Orthorhombic TaMoRuNi5 from first principles

This crystal was built from TaMoRuCo5 (Pmm2; itself made from TaCo3 by substitution) by replacing Co by Ni.

Method
VASP relaxed the cell in r2SCAN, with PBE PAW potentials (Ni, Mo_sv, Ru_pv, Ta_pv), a 450 eV cutoff, Gaussian smearing of 0.1 eV. A copy was also relaxed with PBEsol (GPAW) and the machine-learned potential SevenNet-0.

Computing times, on virtual CPUs of a shared Intel Xeon server
Method | k-points | One run
r2SCAN (VASP) | 10×10×5 | not given
r2SCAN (GPAW) | 10×10×5 | 11 min on 8 CPUs
PBEsol (GPAW) | 10×10×5 | 5.4 min on 8 CPUs
r2SCAN-L (VASP) | 10×10×5 | not given
SevenNet-0 | n/a | under 1 s on 1 CPU
One run is the wall time to compute the 8-atom cell from scratch, at fixed geometry with those k-points, plus any analysis of its bands, orbitals and charges, which differs between methods.

The properties listed below are for a state with no moment on Ni. The density of states is a broadened average over interpolated bands, and can be 20% or more from the value at the Fermi level itself.

Properties
Method | Formation energy (eV/atom) | Volume per atom (Å³) | Bulk modulus (GPa) | Density of states at E_F (states/eV per atom)
r2SCAN | −0.105 | 12.30 | n/a | 1.13
PBEsol | −0.153 | 12.16 | n/a | 1.17
SevenNet-0 | −0.212 | 12.57 | 229 | n/a

It has no band gap in r2SCAN, and the states at the Fermi level are mainly Ni d and Mo d.

Stability
At 0 K, SevenNet-0 finds no imaginary vibration in a supercell of 32 atoms.

Structure
The crystal is orthorhombic (Pmm2). Its primitive cell in extended XYZ format, in Å:
8
Lattice="3.6321 0 0 0 3.7362 0 0 0 7.2508" pbc="T T T"
Ni 0 1.868 5.405
Ni 1.816 0 5.422
Ni 1.816 1.868 7.208
Ni 0 1.868 1.824
Ni 1.816 1.868 3.681
Mo 0 0 3.621
Ru 1.816 0 1.859
Ta 0 0 7.234